Relaxed structures: PdCoO2

A uniaxial stress strained PdCoO2 along [0001]. Positive strain is tensile. The atoms and the rest of the lattice relaxed, so that the only stress is the imposed one.

PdCoO2 (R-3m), +0.5% uniaxial strain along [0001], relaxed in r2SCAN:
{"group": "R-3m", "cell": {"a": 2.821, "c": 17.844}, "sites": [["Co", "3a", 0, 0, 0], ["O", "6c", 0, 0, 0.3875], ["Pd", "3b", 0, 0, 0.5]]}

PdCoO2 (R-3m), +0.5% uniaxial strain along [0001], relaxed in PBEsol:
{"group": "R-3m", "cell": {"a": 2.81, "c": 17.721}, "sites": [["Co", "3a", 0, 0, 0], ["O", "6c", 0, 0, 0.3875], ["Pd", "3b", 0, 0, 0.5]]}

PdCoO2 (R-3m), +0.5% uniaxial strain along [0001], relaxed in HSE06:
{"group": "R-3m", "cell": {"a": 2.823, "c": 17.697}, "sites": [["Co", "3a", 0, 0, 0], ["O", "6c", 0, 0, 0.3875], ["Pd", "3b", 0, 0, 0.5]]}

PdCoO2 (R-3m), +1.5% uniaxial strain along [0001], relaxed in r2SCAN:
{"group": "R-3m", "cell": {"a": 2.814, "c": 18.021}, "sites": [["Co", "3a", 0, 0, 0], ["O", "6c", 0, 0, 0.3876], ["Pd", "3b", 0, 0, 0.5]]}

PdCoO2 (R-3m), +1.5% uniaxial strain along [0001], relaxed in PBEsol:
{"group": "R-3m", "cell": {"a": 2.801, "c": 17.897}, "sites": [["Co", "3a", 0, 0, 0], ["O", "6c", 0, 0, 0.3878], ["Pd", "3b", 0, 0, 0.5]]}

PdCoO2 (R-3m), +1.5% uniaxial strain along [0001], relaxed in HSE06:
{"group": "R-3m", "cell": {"a": 2.816, "c": 17.873}, "sites": [["Co", "3a", 0, 0, 0], ["O", "6c", 0, 0, 0.3877], ["Pd", "3b", 0, 0, 0.5]]}

PdCoO2 (R-3m), +1.5% uniaxial strain along [0001], relaxed in HSE12s:
{"group": "R-3m", "cell": {"a": 2.807, "c": 17.812}, "sites": [["Co", "3a", 0, 0, 0], ["O", "6c", 0, 0, 0.3877], ["Pd", "3b", 0, 0, 0.5]]}

PdCoO2 (R-3m), +1.5% uniaxial strain along [0001], other dimensions held, relaxed in r2SCAN:
{"group": "R-3m", "cell": {"a": 2.826, "c": 18.021}, "sites": [["Co", "3a", 0, 0, 0], ["O", "6c", 0, 0, 0.3875], ["Pd", "3b", 0, 0, 0.5]]}

PdCoO2 (R-3m), +1.5% uniaxial strain along [0001], other dimensions held, relaxed in PBEsol:
{"group": "R-3m", "cell": {"a": 2.815, "c": 17.897}, "sites": [["Co", "3a", 0, 0, 0], ["O", "6c", 0, 0, 0.3876], ["Pd", "3b", 0, 0, 0.5]]}

PdCoO2 (R-3m), +1.5% uniaxial strain along [0001], other dimensions held, relaxed in HSE06:
{"group": "R-3m", "cell": {"a": 2.826, "c": 17.873}, "sites": [["Co", "3a", 0, 0, 0], ["O", "6c", 0, 0, 0.3876], ["Pd", "3b", 0, 0, 0.5]]}
